Relaxed structures: InBO3

The amount of N in InBO3 was varied, by putting it in place of one O atom in cells of 40 and 10 atoms. In each cell the atoms and the lattice relaxed.

N substituting for O in InBO3 (R-3c), 4.17% N, spin-polarized, relaxed in r2SCAN (VASP):
40
Lattice="0 5.1761 -5.5987 -4.8694 -5.1806 -2.8035 -4.8694 5.1806 2.8035" pbc="T T T"
O -5.565 1.286 -6.785
B -4.869 1.291 -5.594
O -3.49 1.292 -5.595
In -0.012 5.175 -5.588
O -6.619 3.86 -5.389
O -1.75 3.885 -5.392
O -5.559 1.293 -4.399
In -7.295 0.005 -4.215
O -8.693 3.882 -4.199
B -7.31 3.882 -4.199
O -3.819 3.882 -4.199
B -2.44 3.882 -4.199
In -7.295 7.759 -4.184
O -4.179 -1.298 -4.008
O -5.559 6.471 -3.999
O -6.619 3.904 -3.009
O -1.75 3.879 -3.006
O -6.235 -1.262 -2.785
B -4.853 -1.301 -2.806
In -4.861 2.609 -2.784
In -0.012 2.59 -2.81
B -4.869 6.473 -2.804
O -3.49 6.472 -2.803
O -8.036 1.255 -2.596
O -3.104 1.289 -2.597
O -4.155 -1.322 -1.619
O -5.565 6.478 -1.613
In -7.302 -2.586 -1.403
B -7.367 1.294 -1.4
N -5.914 1.294 -1.4
B -2.422 1.294 -1.4
O -1.041 1.294 -1.4
In -7.302 5.174 -1.396
O -4.155 3.91 -1.181
O -8.036 1.334 -0.203
O -3.104 1.299 -0.202
In -4.861 -0.021 -0.015
O -6.235 3.85 -0.015
B -4.853 3.889 0.007
O -4.179 3.886 1.209

N substituting for O in InBO3 (R-3c), 4.17% N, spin-polarized, relaxed in PBEsol (VASP):
40
Lattice="0 5.1516 -5.6053 -4.8749 -5.1566 -2.8073 -4.8749 5.1566 2.8073" pbc="T T T"
O -5.571 1.281 -6.798
B -4.874 1.286 -5.603
O -3.491 1.285 -5.603
In -0.013 5.148 -5.595
O -6.626 3.84 -5.396
O -1.754 3.868 -5.4
O -5.567 1.287 -4.407
In -7.302 0.007 -4.219
O -8.706 3.864 -4.204
B -7.319 3.864 -4.204
O -3.831 3.864 -4.204
B -2.448 3.864 -4.204
In -7.302 7.721 -4.189
O -4.183 -1.292 -4.015
O -5.567 6.44 -4.001
O -6.626 3.887 -3.011
O -1.754 3.86 -3.008
B -4.856 -1.293 -2.807
O -6.242 -1.249 -2.783
In -4.872 2.592 -2.783
In -0.013 2.579 -2.813
B -4.874 6.442 -2.805
O -3.491 6.443 -2.805
O -8.044 1.252 -2.601
O -3.109 1.28 -2.602
O -4.155 -1.317 -1.618
O -5.571 6.447 -1.61
In -7.31 -2.574 -1.404
B -7.37 1.288 -1.401
N -5.92 1.288 -1.401
B -2.425 1.288 -1.401
O -1.039 1.288 -1.401
In -7.31 5.15 -1.399
O -4.155 3.893 -1.185
O -8.044 1.323 -0.201
O -3.109 1.296 -0.201
In -4.872 -0.016 -0.02
O -6.242 3.825 -0.02
B -4.856 3.868 0.005
O -4.183 3.867 1.212

N substituting for O in InBO3 (R-3c), 16.7% N, spin-polarized, relaxed in r2SCAN (VASP):
10
Lattice="2.4615 -0.0123 -4.1996 2.4615 0.0123 4.1996 -2.4615 -5.2163 1.385" pbc="T T T"
O 0.707 -1.32 -1.613
In 2.468 -2.592 -1.39
B -0.049 -3.915 -0.011
N 1.406 -3.915 -0.011
In 0.007 -0.022 -0.017
O 3.168 -1.295 0.205
O -0.717 -3.862 1.187
O 1.091 -1.301 1.396
B 2.482 -1.301 1.396
O 1.744 -3.956 2.99

N substituting for O in InBO3 (R-3c), 16.7% N, spin-polarized, relaxed in PBEsol (VASP):
10
Lattice="2.4628 -0.0154 -4.204 2.4628 0.0154 4.204 -2.4628 -5.1876 1.3825" pbc="T T T"
O 0.705 -1.318 -1.613
In 2.466 -2.583 -1.389
B -0.04 -3.895 -0.014
N 1.411 -3.895 -0.014
O 3.168 -1.284 0.203
O -0.715 -3.844 1.186
O 1.086 -1.293 1.397
B 2.481 -1.293 1.397
O 1.748 -3.93 2.99
In 2.466 -0.003 4.183
